Tetragonal Ga4AlN4As from first principles

Ga4AlN4As was derived from In4AlP4As (I-4m2; itself made from InP by substitution) by replacing In by Ga, then replacing P by N.

How was it computed?
r2SCAN: meta-GGA DFT, gave the structure
HSE06: hybrid DFT, relaxed for itself

Computing times, on virtual CPUs of a shared AMD EPYC server
Method | k-points | One run
r2SCAN | 8×8×8 | 76 s on 1 CPU
r2SCAN+SOC | 8×8×8 | 97 s on 2 CPUs
HSE06 | 8×8×8 | 61 s on 8 CPUs
HISS+SOC | 8×8×8 | 5.3 min on 16 CPUs
One run is the wall time to compute the 10-atom cell from scratch, at fixed geometry with those k-points, plus any analysis of its bands, orbitals and charges, which differs between methods.

The hardness isn't simulated, but is estimated as 0.151 times the shear modulus, by Teter's empirical rule. In tests on known covalent crystals, that was typically within 20% of the measured hardness, and at times 50% off. It leaves out the hardening of real samples by alloying, dopants and other defects. HSE06 tends to make a metal's bands too wide and its moments too large, so a GGA is often nearer to measurement.

Where are the atoms?
The crystal is tetragonal (I-4m2). Its primitive cell in POSCAR format:
Ga4AlN4As
1.0
0 -3.3332 0
-3.3332 0 0
1.6666 -1.6666 -11.7011
Al N As Ga
1 4 1 4
Direct
0 0 0
0.6335 0.8665 0.7331
0.8665 0.6335 0.2669
0.4585 0.0415 0.083
0.0415 0.4585 0.917
0.25 0.25 0.5
0.5875 0.4125 0.8251
0.1796 0.8204 0.6408
0.8204 0.1796 0.3592
0.4125 0.5875 0.1749

What is known of its stability?
At 0 K, r2SCAN finds no imaginary vibration at the zone centre.

What does the calculation predict?
Property | Method and value
Formation energy (eV/atom) | r2SCAN gives −0.583, HSE06 gives −0.492
Volume per atom (Å³) | r2SCAN gives 13.00, HSE06 gives 12.98
Bulk modulus (GPa) | HSE06 gives 159
Vickers hardness estimate (GPa) | HSE06 gives 11.6

It has no band gap in r2SCAN, and the states at the Fermi level are mainly As p and Ga p. It has none in HSE06 or HISS+SOC either. The machine-learned potential MACE-MPA-0 disagrees on the bulk modulus, giving 104 GPa.